Relaxed structures: W2Mo

Biaxial strain was applied to W2Mo in the (0001) plane. Positive strain is tensile. Indices refer to the conventional cell of the ordered crystal (P-3m1). On the cubic axes of the simpler crystal in which Mo and W aren't told apart, (0001) is of the type {111}. The atoms and the rest of the lattice relaxed, so that the only stress is the imposed one.

W2Mo (P-3m1), -1.5% biaxial strain in the (0001) plane, relaxed in PBEsol (VASP):
{"group": "P-3m1", "cell": {"a": 4.386, "c": 2.765}, "sites": [["Mo", "1a", 0, 0, 0], ["W", "2d", "1/3", "2/3", 0.3314]]}

W2Mo (P-3m1), +1.5% biaxial strain in the (0001) plane, relaxed in PBEsol (VASP):
{"group": "P-3m1", "cell": {"a": 4.52, "c": 2.694}, "sites": [["Mo", "1a", 0, 0, 0], ["W", "2d", "1/3", "2/3", 0.3312]]}

W2Mo (P-3m1), +3% biaxial strain in the (0001) plane, relaxed in PBEsol (VASP):
{"group": "P-3m1", "cell": {"a": 4.587, "c": 2.665}, "sites": [["Mo", "1a", 0, 0, 0], ["W", "2d", "1/3", "2/3", 0.331]]}

W2Mo (P-3m1), +3% biaxial strain in the (0001) plane, other dimensions held, relaxed in PBEsol (VASP):
{"group": "P-3m1", "cell": {"a": 4.587, "c": 2.726}, "sites": [["Mo", "1a", 0, 0, 0], ["W", "2d", "1/3", "2/3", 0.3316]]}
